Relaxed structures: ScZrGa2Ge2

One point defect at a time was put into ScZrGa2Ge2: Sc vacancy; Ga vacancy (site 1 of 2); Sc-on-Ge antisite (next to 4 Ga, 2 Ge, 4 Sc and 2 Zr). The perfect cell has 36 atoms. Its lattice was held, and the atoms relaxed.

ScZrGa2Ge2 (Amm2), relaxed in PBEsol:
{"group": "Amm2", "cell": {"a": 3.942, "b": 3.869, "c": 13.706}, "sites": [["Ga", "2a", 0, 0, 0.4982], ["Ga", "2b", 0.5, 0, 0.9985], ["Ge", "2a", 0, 0, 0.1811], ["Ge", "2a", 0, 0, 0.8256], ["Sc", "2b", 0.5, 0, 0.3499], ["Zr", "2b", 0.5, 0, 0.6468]]}

A neutral Sc vacancy in ScZrGa2Ge2 (Amm2), 36-atom cell, relaxed in r2SCAN:
35
Lattice="-7.9352 3.8931 0 0 -5.8397 -6.9445 0 -5.8397 6.9445" pbc="T T T"
Zr -5.945 -3.899 -4.888
Zr -1.985 -3.901 -4.92
Ge -7.932 -1.953 -4.421
Ge -3.959 -1.951 -4.421
Ge -3.991 -5.841 -4.325
Ge -0.02 -3.891 -2.463
Ge -7.849 -3.956 -2.34
Ge -4.056 -3.957 -2.324
Sc -1.963 -5.845 -2.083
Sc -5.946 -1.913 -2.092
Sc -1.984 -1.947 -2.093
Ga -7.852 -5.839 -0.172
Ga -4.051 -5.841 -0.172
Ga -5.953 -7.728 -0.124
Ga -5.95 -3.952 -0.124
Ga -1.984 -7.786 -0.019
Ga -1.979 -3.895 -0.021
Ga -7.925 -1.937 -0.019
Ga -3.974 -1.934 -0.015
Ga -5.951 0 0.004
Ga -1.988 0.002 -0.021
Ga -7.929 1.934 -0.015
Zr -5.951 -5.84 1.971
Zr -1.983 -5.832 2.025
Zr -1.984 -1.947 2.034
Zr -5.958 -1.941 2.056
Ge -0.009 -7.782 2.524
Ge -3.971 -3.887 2.523
Ge -7.912 0.001 2.619
Ge -3.948 -5.842 4.482
Ge -7.846 -1.882 4.621
Ge -4.054 -1.884 4.604
Sc -5.957 -3.927 4.852
Sc -2.005 -3.887 4.861
Ga -3.978 -3.903 6.925

A neutral Sc vacancy in ScZrGa2Ge2 (Amm2), 36-atom cell, relaxed in PBEsol:
35
Lattice="-7.8834 3.8682 0 -0.0003 -5.803 -6.8532 -0.0003 -5.803 6.8532" pbc="T T T"
Zr -5.907 -3.869 -4.811
Zr -1.972 -3.875 -4.833
Ge -7.881 -1.94 -4.372
Ge -3.934 -1.937 -4.373
Ge -3.963 -5.805 -4.32
Ge -0.018 -3.867 -2.407
Ge -7.792 -3.937 -2.329
Ge -4.034 -3.937 -2.323
Sc -1.953 -5.811 -2.061
Sc -5.908 -1.906 -2.065
Sc -1.971 -1.934 -2.068
Ga -7.807 -5.803 -0.154
Ga -4.019 -5.804 -0.154
Ga -5.916 -7.686 -0.101
Ga -5.91 -3.92 -0.101
Ga -1.971 -7.737 -0.016
Ga -1.969 -3.873 -0.018
Ga -7.875 -1.935 -0.017
Ga -3.947 -1.932 -0.014
Ga -5.913 0 0.004
Ga -1.973 0.004 -0.018
Ga -7.879 1.931 -0.014
Zr -5.913 -5.803 1.975
Zr -1.97 -5.797 2.021
Zr -5.918 -1.935 2.042
Zr -1.971 -1.934 2.027
Ge -0.009 -7.734 2.481
Ge -3.944 -3.864 2.481
Ge -7.863 0.001 2.534
Ge -3.924 -5.805 4.446
Ge -7.791 -1.867 4.53
Ge -4.033 -1.867 4.524
Sc -5.918 -3.898 4.788
Sc -1.99 -3.861 4.792
Ga -3.951 -3.869 6.836

A neutral Ga vacancy (site 1 of 2) in ScZrGa2Ge2 (Amm2), 36-atom cell, relaxed in r2SCAN:
35
Lattice="-7.9352 3.8931 0 0 -5.8397 -6.9445 0 -5.8397 6.9445" pbc="T T T"
Zr -5.956 -3.874 -4.908
Zr -1.959 -3.888 -4.902
Ge -3.987 -5.833 -4.545
Ge -3.976 -1.955 -4.394
Ge -7.927 -1.95 -4.398
Ge -7.925 -3.886 -2.438
Ge -3.985 -3.888 -2.442
Ge -0.01 -3.895 -2.33
Sc -5.951 -5.84 -2.068
Sc -2.006 -5.843 -2.09
Sc -5.955 -1.938 -2.084
Sc -1.984 -1.947 -2.063
Ga 0 -9.714 -0.031
Ga -5.963 -7.824 -0.028
Ga -1.984 -7.786 -0.012
Ga -3.968 -5.858 -0.031
Ga -5.94 -3.855 -0.028
Ga -2.058 -3.893 -0.015
Ga -7.914 -1.882 -0.021
Ga -4.005 -1.857 -0.026
Ga -1.909 0 -0.015
Ga -7.898 1.857 -0.026
Ga -3.989 1.882 -0.021
Zr -5.951 -5.84 1.999
Zr -2.009 -5.845 2.042
Zr -5.947 -1.965 2.036
Zr -1.984 -1.947 2.02
Ge -7.915 -0.007 2.4
Ge -3.976 -3.89 2.547
Ge -7.927 -3.884 2.551
Ge -7.918 -1.952 4.503
Ge -3.977 -1.953 4.507
Ge -3.958 -5.837 4.615
Sc -5.948 -3.901 4.861
Sc -1.962 -3.89 4.855

A neutral Ga vacancy (site 1 of 2) in ScZrGa2Ge2 (Amm2), 36-atom cell, relaxed in PBEsol:
35
Lattice="-7.8834 3.8682 0 -0.0003 -5.803 -6.8532 -0.0003 -5.803 6.8532" pbc="T T T"
Zr -5.917 -3.863 -4.83
Zr -1.945 -3.867 -4.822
Ge -3.957 -5.797 -4.462
Ge -7.872 -1.944 -4.371
Ge -3.949 -1.95 -4.371
Ge -7.875 -3.86 -2.39
Ge -3.959 -3.861 -2.392
Ge -0.009 -3.871 -2.339
Sc -1.99 -5.805 -2.064
Sc -5.916 -1.926 -2.064
Sc -5.913 -5.803 -2.044
Sc -1.971 -1.934 -2.045
Ga -5.932 -7.777 -0.023
Ga -1.971 -7.737 -0.011
Ga -7.878 -5.779 -0.027
Ga -3.948 -5.828 -0.027
Ga -2.065 -3.864 -0.013
Ga -5.894 -3.829 -0.023
Ga -7.856 -1.841 -0.02
Ga -3.988 -1.807 -0.025
Ga -1.877 -0.005 -0.013
Ga -7.838 1.806 -0.025
Ga -3.969 1.84 -0.02
Zr -5.913 -5.803 1.999
Zr -1.997 -5.804 2.031
Zr -5.909 -1.941 2.024
Zr -1.971 -1.934 2.012
Ge -7.869 -0.007 2.391
Ge -7.877 -3.854 2.482
Ge -3.954 -3.859 2.482
Ge -3.934 -5.801 4.515
Ge -7.867 -1.943 4.461
Ge -3.951 -1.944 4.463
Sc -5.91 -3.877 4.789
Sc -1.952 -3.867 4.789

A neutral Sc-on-Ge antisite (next to 4 Ga, 2 Ge, 4 Sc and 2 Zr) in ScZrGa2Ge2 (Amm2), 36-atom cell, relaxed in r2SCAN:
36
Lattice="-7.9352 3.8931 0 0 -5.8397 -6.9445 0 -5.8397 6.9445" pbc="T T T"
Zr -5.967 -3.91 -4.958
Zr -2.009 -3.902 -4.885
Ge -3.968 -1.947 -4.508
Ge -3.974 -5.869 -4.412
Ge -7.916 -1.931 -4.23
Ge -7.922 -3.935 -2.53
Ge -3.874 -3.935 -2.478
Ge -3.968 -7.786 -2.309
Sc 0 -3.893 -2.281
Sc -2.051 -5.982 -2.074
Sc -5.946 -5.831 -2.064
Sc -5.822 -2.103 -2.094
Sc -2.114 -1.791 -2.094
Ga -1.925 -3.886 -0.12
Ga -0.008 -1.967 -0.127
Ga -7.927 -1.927 -0.127
Ga -6.01 -0.007 -0.12
Ga 0 -9.733 0.03
Ga -6.017 -7.77 0.019
Ga -1.919 -7.803 0.019
Ga -3.975 -5.796 -0.001
Ga -6.034 -3.907 0.021
Ga -3.968 -1.947 0.021
Ga -1.902 0.014 0.021
Ga -3.96 1.903 -0.001
Zr -1.968 -5.822 1.986
Zr -5.987 -1.944 2.002
Zr -1.948 -1.949 2.002
Zr -5.926 -5.831 2.059
Ge 0 -3.893 2.408
Ge -3.961 -3.864 2.532
Ge -0.02 -7.802 2.714
Ge -0.013 -5.798 4.415
Ge -4.062 -5.798 4.467
Sc -1.989 -3.902 4.88
Sc -5.884 -3.751 4.871

A neutral Sc-on-Ge antisite (next to 4 Ga, 2 Ge, 4 Sc and 2 Zr) in ScZrGa2Ge2 (Amm2), 36-atom cell, relaxed in PBEsol:
36
Lattice="-7.8834 3.8682 0 -0.0003 -5.803 -6.8532 -0.0003 -5.803 6.8532" pbc="T T T"
Zr -5.931 -3.883 -4.874
Zr -1.992 -3.876 -4.81
Ge -3.95 -5.829 -4.378
Ge -3.942 -1.935 -4.435
Ge -7.868 -1.919 -4.213
Ge -7.873 -3.902 -2.461
Ge -3.864 -3.907 -2.427
Sc 0 -3.869 -2.261
Sc -2.04 -5.931 -2.054
Sc -5.793 -2.074 -2.071
Sc -2.09 -1.795 -2.071
Sc -5.907 -5.797 -2.049
Ga -1.916 -3.862 -0.108
Ga -7.878 -1.92 -0.116
Ga -0.006 -1.949 -0.116
Ga -5.967 -0.007 -0.108
Ga -0.001 -9.672 0.017
Ga -1.919 -7.753 0.015
Ga -5.965 -7.722 0.015
Ga -3.95 -5.766 -0.001
Ga -5.982 -3.881 0.018
Ga -3.942 -1.935 0.017
Ga -1.901 0.012 0.018
Ga -3.934 1.897 -0.001
Zr -5.892 -5.796 2.043
Zr -1.953 -5.789 1.979
Zr -5.945 -1.932 1.995
Zr -1.938 -1.937 1.995
Ge 0 -3.869 2.375
Ge -3.934 -3.843 2.475
Ge -0.016 -7.753 2.64
Ge -4.02 -5.765 4.426
Ge -0.011 -5.771 4.392
Ge -3.942 -1.935 4.529
Sc -1.977 -3.875 4.805
Sc -5.844 -3.741 4.799
